BaPbCoGe2 (I4mm)

This crystal was modelled from BaSnRhGe2 (I4mm) by replacing Sn by Pb, then replacing Rh by Co.

Structure relaxed by r2SCAN in our DFT code. Relaxed separately: the hybrid HSE06 (our DFT code), PBEsol (our DFT code) and the machine-learned potential SevenNet-l3i5.

Computing times, on virtual CPUs of a shared Intel Xeon server
Method | k-points | One run
r2SCAN (our DFT code) | 8×8×8 | 2 min on 1 CPU
r2SCAN (GPAW) | 8×8×8 | not given
PBEsol (our DFT code) | 8×8×8 | 54 s on 1 CPU
r2SCAN+rVV10 (our DFT code) | 8×8×8 | 72 s on 1 CPU
HSE06 (our DFT code) | 7×7×7 | 2.1 min on 4 CPUs
SevenNet-l3i5 | n/a | under 1 s on 1 CPU
PBEsol+DMFT (w2dynamics) | 8×8×8 | not given
One run is the wall time to compute the 5-atom cell from scratch, at fixed geometry with those k-points, plus any analysis of its bands, orbitals and charges, which differs between methods. DMFT's k-points and times are for primitive cells, which can have fewer atoms, and one run covers its bands and all the iterations of its loop.

The properties listed below are for a state with no moment on Co. HSE06 tends to make a metal's bands too wide and its moments too large, so a GGA is often nearer to measurement. The density of states is a broadened average over interpolated bands, and can be 20% or more from the value at the Fermi level itself.

Property | Method and value
Formation energy (eV/atom) | r2SCAN gives −0.223, HSE06 gives −0.124, PBEsol gives −0.312, SevenNet-l3i5 gives −0.261
Volume per atom (Å³) | r2SCAN gives 22.52, HSE06 gives 22.20, PBEsol gives 21.81, SevenNet-l3i5 gives 23.39
Bulk modulus (GPa) | HSE06 gives 71, PBEsol gives 75, SevenNet-l3i5 gives 61
Density of states at E_F (states/eV per atom) | r2SCAN gives 0.53, HSE06 gives 0.35, PBEsol gives 0.53
Shear modulus (GPa) | HSE06 gives 34, PBEsol gives 39, SevenNet-l3i5 gives 21
Debye temperature from elasticity (K) | HSE06 gives 241, PBEsol gives 258, SevenNet-l3i5 gives 193
Highest phonon at Γ (cm⁻¹) | HSE06 gives 218, PBEsol gives 221, SevenNet-l3i5 gives 183

It has no band gap in r2SCAN. It has none in HSE06 either. VdW-DF2 in the program VASP disagrees on the volume per atom, giving 25.84 Å³. Dynamical mean-field theory (PBEsol+DMFT in w2dynamics; U = 7.3 eV and J = 0.88 eV on Co d) describes the paramagnet at 600 K. Such results depend on U and J. The paramagnet is a Fermi liquid. It has a mass enhancement of 1.4 and no large unscreened d moment.

At 0 K, PBEsol finds no imaginary vibration at the zone centre.

The crystal is tetragonal (I4mm). Its primitive cell in POSCAR format:
BaPbCoGe2
1.0
4.6247 0 0
0 4.6247 0
-2.3124 -2.3124 5.2636
Ge Co Pb Ba
2 1 1 1
Direct
0.2643 0.7643 0.5287
0.7643 0.2643 0.5287
0.3365 0.3365 0.6731
0.5873 0.5873 0.1745
0.0023 0.0023 0.0045